Relaxed structures: TaWSSe3

In TaWSSe3, one Se atom in 18 (site 2 of 3) was replaced by P, Sb or I. All runs used one cell of 36 atoms, in which the atoms and the lattice relaxed.

P substituting for Se (site 2 of 3) in TaWSSe3 (P-3m1), 1 in 18, relaxed in r2SCAN+D3(BJ):
{"group": "P31m", "cell": {"a": 5.777, "c": 25.67}, "sites": [["P", "1a", 0, 0, 0.812], ["S", "1a", 0, 0, 0.3148], ["S", "2b", "1/3", "2/3", 0.3148], ["S", "3c", 0, 0.6672, 0.6862], ["Se", "1a", 0, 0, 0.4377], ["Se", "1a", 0, 0, 0.9387], ["Se", "2b", "1/3", "2/3", 0.4377], ["Se", "2b", "1/3", "2/3", 0.8043], ["Se", "2b", "1/3", "2/3", 0.937], ["Se", "3c", 0, 0.6666, 0.5633], ["Se", "3c", 0, 0.6667, 0.0614], ["Se", "3c", 0, 0.6667, 0.1936], ["Ta", "1a", 0, 0, 0.1274], ["Ta", "2b", "1/3", "2/3", 0.1275], ["Ta", "3c", 0, 0.6693, 0.8701], ["W", "1a", 0, 0, 0.628], ["W", "2b", "1/3", "2/3", 0.6281], ["W", "3c", 0, 0.6667, 0.373]]}

P substituting for Se (site 2 of 3) in TaWSSe3 (P-3m1), 1 in 18, relaxed in rVV10:
{"group": "P31m", "cell": {"a": 5.862, "c": 25.873}, "sites": [["P", "1a", 0, 0, 0.1883], ["S", "1a", 0, 0, 0.6855], ["S", "2b", "1/3", "2/3", 0.6855], ["S", "3c", 0, 0.3328, 0.3136], ["Se", "1a", 0, 0, 0.0605], ["Se", "1a", 0, 0, 0.5614], ["Se", "2b", "1/3", "2/3", 0.0622], ["Se", "2b", "1/3", "2/3", 0.1967], ["Se", "2b", "1/3", "2/3", 0.5614], ["Se", "3c", 0, 0.3333, 0.9393], ["Se", "3c", 0, 0.3333, 0.8054], ["Se", "3c", 0, 0.3334, 0.4377], ["Ta", "1a", 0, 0, 0.8725], ["Ta", "2b", "1/3", "2/3", 0.8724], ["Ta", "3c", 0, 0.331, 0.13], ["W", "1a", 0, 0, 0.3721], ["W", "2b", "1/3", "2/3", 0.3721], ["W", "3c", 0, 0.3333, 0.627]]}

P substituting for Se (site 2 of 3) in TaWSSe3 (P-3m1), 1 in 18, relaxed in HSE06+D3(BJ):
{"group": "P31m", "cell": {"a": 5.678, "c": 24.659}, "sites": [["P", "1a", 0, 0, 0.1914], ["S", "1a", 0, 0, 0.6873], ["S", "2b", "1/3", "2/3", 0.6873], ["S", "3c", 0, 0.3324, 0.3116], ["Se", "1a", 0, 0, 0.0586], ["Se", "1a", 0, 0, 0.5592], ["Se", "2b", "1/3", "2/3", 0.0599], ["Se", "2b", "1/3", "2/3", 0.1984], ["Se", "2b", "1/3", "2/3", 0.5592], ["Se", "3c", 0, 0.3332, 0.8036], ["Se", "3c", 0, 0.3333, 0.9417], ["Se", "3c", 0, 0.3335, 0.4397], ["Ta", "1a", 0, 0, 0.8728], ["Ta", "2b", "1/3", "2/3", 0.8727], ["Ta", "3c", 0, 0.3305, 0.1297], ["W", "1a", 0, 0, 0.3724], ["W", "2b", "1/3", "2/3", 0.3722], ["W", "3c", 0, 0.3333, 0.6266]]}

Sb substituting for Se (site 2 of 3) in TaWSSe3 (P-3m1), 1 in 18, relaxed in r2SCAN+D3(BJ):
{"group": "P31m", "cell": {"a": 5.754, "c": 26.033}, "sites": [["S", "1a", 0, 0, 0.6865], ["S", "2b", "1/3", "2/3", 0.6865], ["S", "3c", 0, 0.3339, 0.3196], ["Sb", "1a", 0, 0, 0.2045], ["Se", "1a", 0, 0, 0.0564], ["Se", "1a", 0, 0, 0.565], ["Se", "2b", "1/3", "2/3", 0.0557], ["Se", "2b", "1/3", "2/3", 0.188], ["Se", "2b", "1/3", "2/3", 0.565], ["Se", "3c", 0, 0.3331, 0.9357], ["Se", "3c", 0, 0.3332, 0.4412], ["Se", "3c", 0, 0.3335, 0.8051], ["Ta", "1a", 0, 0, 0.8702], ["Ta", "2b", "1/3", "2/3", 0.8704], ["Ta", "3c", 0, 0.3315, 0.1208], ["W", "1a", 0, 0, 0.3771], ["W", "2b", "1/3", "2/3", 0.3772], ["W", "3c", 0, 0.3333, 0.629]]}

Sb substituting for Se (site 2 of 3) in TaWSSe3 (P-3m1), 1 in 18, relaxed in rVV10:
{"group": "P31m", "cell": {"a": 5.834, "c": 26.291}, "sites": [["S", "1a", 0, 0, 0.3133], ["S", "2b", "1/3", "2/3", 0.3133], ["S", "3c", 0, 0.6661, 0.6804], ["Sb", "1a", 0, 0, 0.7941], ["Se", "1a", 0, 0, 0.4358], ["Se", "1a", 0, 0, 0.9446], ["Se", "2b", "1/3", "2/3", 0.4358], ["Se", "2b", "1/3", "2/3", 0.811], ["Se", "2b", "1/3", "2/3", 0.945], ["Se", "3c", 0, 0.6666, 0.196], ["Se", "3c", 0, 0.6668, 0.5578], ["Se", "3c", 0, 0.6669, 0.0639], ["Ta", "1a", 0, 0, 0.13], ["Ta", "2b", "1/3", "2/3", 0.1298], ["Ta", "3c", 0, 0.6687, 0.8791], ["W", "1a", 0, 0, 0.6226], ["W", "2b", "1/3", "2/3", 0.6225], ["W", "3c", 0, 0.6667, 0.3711]]}

Sb substituting for Se (site 2 of 3) in TaWSSe3 (P-3m1), 1 in 18, relaxed in HSE06+D3(BJ):
{"group": "P31m", "cell": {"a": 5.636, "c": 25.072}, "sites": [["S", "1a", 0, 0, 0.3113], ["S", "2b", "1/3", "2/3", 0.3113], ["S", "3c", 0, 0.6658, 0.6823], ["Sb", "1a", 0, 0, 0.7918], ["Se", "1a", 0, 0, 0.4379], ["Se", "1a", 0, 0, 0.9473], ["Se", "2b", "1/3", "2/3", 0.438], ["Se", "2b", "1/3", "2/3", 0.8084], ["Se", "2b", "1/3", "2/3", 0.9479], ["Se", "3c", 0, 0.6664, 0.198], ["Se", "3c", 0, 0.6668, 0.5555], ["Se", "3c", 0, 0.667, 0.0615], ["Ta", "1a", 0, 0, 0.1299], ["Ta", "2b", "1/3", "2/3", 0.1296], ["Ta", "3c", 0, 0.668, 0.8797], ["W", "1a", 0, 0, 0.6223], ["W", "2b", "1/3", "2/3", 0.6221], ["W", "3c", 0, 0.6667, 0.3713]]}

I substituting for Se (site 2 of 3) in TaWSSe3 (P-3m1), 1 in 18, relaxed in r2SCAN+D3(BJ):
{"group": "P31m", "cell": {"a": 5.792, "c": 25.858}, "sites": [["I", "1a", 0, 0, 0.7999], ["S", "1a", 0, 0, 0.3138], ["S", "2b", "1/3", "2/3", 0.3138], ["S", "3c", 0, 0.6655, 0.6819], ["Se", "1a", 0, 0, 0.4355], ["Se", "1a", 0, 0, 0.9403], ["Se", "2b", "1/3", "2/3", 0.4355], ["Se", "2b", "1/3", "2/3", 0.8113], ["Se", "2b", "1/3", "2/3", 0.9428], ["Se", "3c", 0, 0.6665, 0.1941], ["Se", "3c", 0, 0.6668, 0.0633], ["Se", "3c", 0, 0.6669, 0.5601], ["Ta", "1a", 0, 0, 0.1288], ["Ta", "2b", "1/3", "2/3", 0.1287], ["Ta", "3c", 0, 0.6607, 0.8773], ["W", "1a", 0, 0, 0.6244], ["W", "2b", "1/3", "2/3", 0.6243], ["W", "3c", 0, 0.6667, 0.3714]]}

I substituting for Se (site 2 of 3) in TaWSSe3 (P-3m1), 1 in 18, relaxed in rVV10:
{"group": "P31m", "cell": {"a": 5.878, "c": 26.058}, "sites": [["I", "1a", 0, 0, 0.2014], ["S", "1a", 0, 0, 0.6864], ["S", "2b", "1/3", "2/3", 0.6864], ["S", "3c", 0, 0.3346, 0.3177], ["Se", "1a", 0, 0, 0.0592], ["Se", "1a", 0, 0, 0.5635], ["Se", "2b", "1/3", "2/3", 0.0567], ["Se", "2b", "1/3", "2/3", 0.1899], ["Se", "2b", "1/3", "2/3", 0.5635], ["Se", "3c", 0, 0.3331, 0.9374], ["Se", "3c", 0, 0.3331, 0.4407], ["Se", "3c", 0, 0.3335, 0.8049], ["Ta", "1a", 0, 0, 0.871], ["Ta", "2b", "1/3", "2/3", 0.8711], ["Ta", "3c", 0, 0.3396, 0.1231], ["W", "1a", 0, 0, 0.3755], ["W", "2b", "1/3", "2/3", 0.3757], ["W", "3c", 0, 0.3333, 0.6284]]}

I substituting for Se (site 2 of 3) in TaWSSe3 (P-3m1), 1 in 18, relaxed in HSE06+D3(BJ):
{"group": "P31m", "cell": {"a": 5.692, "c": 24.838}, "sites": [["I", "1a", 0, 0, 0.2024], ["S", "1a", 0, 0, 0.6884], ["S", "2b", "1/3", "2/3", 0.6884], ["S", "3c", 0, 0.3351, 0.3155], ["Se", "1a", 0, 0, 0.0564], ["Se", "1a", 0, 0, 0.5614], ["Se", "2b", "1/3", "2/3", 0.0546], ["Se", "2b", "1/3", "2/3", 0.1919], ["Se", "2b", "1/3", "2/3", 0.5614], ["Se", "3c", 0, 0.333, 0.4425], ["Se", "3c", 0, 0.3331, 0.9399], ["Se", "3c", 0, 0.3336, 0.8032], ["Ta", "1a", 0, 0, 0.8715], ["Ta", "2b", "1/3", "2/3", 0.8716], ["Ta", "3c", 0, 0.3385, 0.1229], ["W", "1a", 0, 0, 0.3755], ["W", "2b", "1/3", "2/3", 0.3757], ["W", "3c", 0, 0.3333, 0.6283]]}
